Relaxed structures: Y3Ni2Ag3

In Y3Ni2Ag3, every Ag atom was replaced by Cu, Zn, Au or Hg. Each began in the structure of Y3Ni2Ag3, and the atoms and the lattice relaxed within its symmetry.

Y3Ni2Cu3 (P-62m), relaxed in PBEsol (GPAW):
{"group": "P-62m", "cell": {"a": 6.532, "c": 3.819}, "sites": [["Cu", "3g", 0, 0.7608, 0.5], ["Ni", "2d", "1/3", "2/3", 0.5], ["Y", "3f", 0, 0.3758, 0]]}

Y3Ni2Zn3 (P-62m), relaxed in PBEsol (GPAW):
{"group": "P-62m", "cell": {"a": 6.877, "c": 3.669}, "sites": [["Ni", "2d", "1/3", "2/3", 0.5], ["Y", "3f", 0, 0.4068, 0], ["Zn", "3g", 0, 0.7644, 0.5]]}

Y3Ni2Au3 (P-62m), relaxed in PBEsol (GPAW):
{"group": "P-62m", "cell": {"a": 6.994, "c": 3.647}, "sites": [["Au", "3g", 0, 0.7561, 0.5], ["Ni", "2d", "1/3", "2/3", 0.5], ["Y", "3f", 0, 0.398, 0]]}

Y3Ni2Hg3 (P-62m), relaxed in PBEsol (GPAW):
{"group": "P-62m", "cell": {"a": 7.269, "c": 3.62}, "sites": [["Hg", "3g", 0, 0.7581, 0.5], ["Ni", "2d", "1/3", "2/3", 0.5], ["Y", "3f", 0, 0.4145, 0]]}

Y3Ni2Zn3 (P-62m), held on the lattice of Y3Ni2Ag3, relaxed in r2SCAN (VASP):
{"group": "P-62m", "cell": {"a": 7.184, "c": 3.635}, "sites": [["Ni", "2d", "1/3", "2/3", 0.5], ["Y", "3f", 0, 0.4118, 0], ["Zn", "3g", 0, 0.7662, 0.5]]}

Y3Ni2Zn3 (P-62m), held on the lattice of Y3Ni2Ag3, relaxed in PBEsol (GPAW):
{"group": "P-62m", "cell": {"a": 7.084, "c": 3.603}, "sites": [["Ni", "2d", "1/3", "2/3", 0.5], ["Y", "3f", 0, 0.4109, 0], ["Zn", "3g", 0, 0.7646, 0.5]]}
